Relaxed structures: PtO2

Sheets with different numbers of (0001) layers were taken from layered PtO2, stacked as in the bulk. Each sheet stands free in vacuum, and its atoms and in-plane lattice relaxed.

A sheet of PtO2 (P-3m1), 1 layer, relaxed in r2SCAN+D3(BJ) (VASP):
3
Lattice="3.1189 0 0 -1.5595 2.7011 0 0 0 14.8761" pbc="T T F"
O 0 1.801 6.49
Pt 0 0 7.438
O 1.559 0.9 8.386

A sheet of PtO2 (P-3m1), 1 layer, relaxed in rev-vdW-DF2 (VASP):
3
Lattice="3.1381 0 0 -1.569 2.7177 0 0 0 14.8761" pbc="T T F"
O 0 1.812 6.488
Pt 0 0 7.438
O 1.569 0.906 8.388

A sheet of PtO2 (P-3m1), 1 layer, relaxed in vdW-DF-C09 (SIESTA):
3
Lattice="3.1156 0 0 -1.5578 2.6982 0 0 0 14.8761" pbc="T T F"
O 0 1.799 6.479
Pt 0 0 7.438
O 1.558 0.899 8.397

A sheet of PtO2 (P-3m1), 2 layers, relaxed in r2SCAN+D3(BJ) (VASP):
6
Lattice="3.1241 0 0 -1.5621 2.7056 0 0 0 18.9554" pbc="T T F"
O 0 1.804 6.466
Pt 0 0 7.41
O 1.562 0.902 8.349
O 0 1.804 10.606
Pt 0 0 11.545
O 1.562 0.902 12.489

A sheet of PtO2 (P-3m1), 2 layers, relaxed in rev-vdW-DF2 (VASP):
6
Lattice="3.1438 0 0 -1.5719 2.7226 0 0 0 18.9554" pbc="T T F"
O 0 1.815 6.462
Pt 0 0 7.41
O 1.572 0.908 8.353
O 0 1.815 10.603
Pt 0 0 11.546
O 1.572 0.908 12.493

A sheet of PtO2 (P-3m1), 2 layers, relaxed in vdW-DF-C09 (SIESTA):
6
Lattice="3.1264 0 0 -1.5632 2.7076 0 0 0 18.9554" pbc="T T F"
O 0 1.805 6.563
Pt 0 0 7.516
O 1.563 0.903 8.461
O 0 1.805 10.494
Pt 0 0 11.439
O 1.563 0.903 12.392

A sheet of PtO2 (P-3m1), 3 layers, relaxed in r2SCAN+D3(BJ) (VASP):
9
Lattice="3.1259 0 0 -1.5629 2.7071 0 0 0 23.0347" pbc="T T F"
O 0 1.805 6.461
Pt 0 0 7.404
O 1.563 0.902 8.341
O 0 1.805 10.58
Pt 0 0 11.517
O 1.563 0.902 12.455
O 0 1.805 14.694
Pt 0 0 15.631
O 1.563 0.902 16.574

A sheet of PtO2 (P-3m1), 3 layers, relaxed in rev-vdW-DF2 (VASP):
9
Lattice="3.1458 0 0 -1.5729 2.7243 0 0 0 23.0347" pbc="T T F"
O 0 1.816 6.449
Pt 0 0 7.396
O 1.573 0.908 8.337
O 0 1.816 10.574
Pt 0 0 11.517
O 1.573 0.908 12.46
O 0 1.816 14.697
Pt 0 0 15.639
O 1.573 0.908 16.586

A sheet of PtO2 (P-3m1), 3 layers, relaxed in vdW-DF-C09 (SIESTA):
9
Lattice="3.1304 0 0 -1.5652 2.711 0 0 0 23.0347" pbc="T T F"
O 0 1.807 6.652
Pt 0 0 7.602
O 1.565 0.904 8.544
O 0 1.807 10.573
Pt 0 0 11.517
O 1.565 0.904 12.461
O 0 1.807 14.49
Pt 0 0 15.432
O 1.565 0.904 16.383

A sheet of PtO2 (P-3m1), 4 layers, relaxed in r2SCAN+D3(BJ) (VASP):
12
Lattice="3.1267 0 0 -1.5633 2.7078 0 0 0 27.114" pbc="T T F"
O 0 1.805 6.448
Pt 0 0 7.391
O 1.563 0.903 8.328
O 0 1.805 10.57
Pt 0 0 11.506
O 1.563 0.903 12.443
O 0 1.805 14.671
Pt 0 0 15.608
O 1.563 0.903 16.544
O 0 1.805 18.786
Pt 0 0 19.723
O 1.563 0.903 20.666

A sheet of PtO2 (P-3m1), 4 layers, relaxed in rev-vdW-DF2 (VASP):
12
Lattice="3.1468 0 0 -1.5734 2.7252 0 0 0 27.114" pbc="T T F"
O 0 1.817 6.436
Pt 0 0 7.382
O 1.573 0.908 8.323
O 0 1.817 10.555
Pt 0 0 11.497
O 1.573 0.908 12.439
O 0 1.817 14.675
Pt 0 0 15.617
O 1.573 0.908 16.559
O 0 1.817 18.791
Pt 0 0 19.732
O 1.573 0.908 20.678

A sheet of PtO2 (P-3m1), 4 layers, relaxed in vdW-DF-C09 (SIESTA):
12
Lattice="3.1322 0 0 -1.5661 2.7126 0 0 0 27.114" pbc="T T F"
O 0 1.808 6.742
Pt 0 0 7.691
O 1.566 0.904 8.632
O 0 1.808 10.66
Pt 0 0 11.602
O 1.566 0.904 12.544
O 0 1.808 14.57
Pt 0 0 15.512
O 1.566 0.904 16.454
O 0 1.808 18.482
Pt 0 0 19.423
O 1.566 0.904 20.372
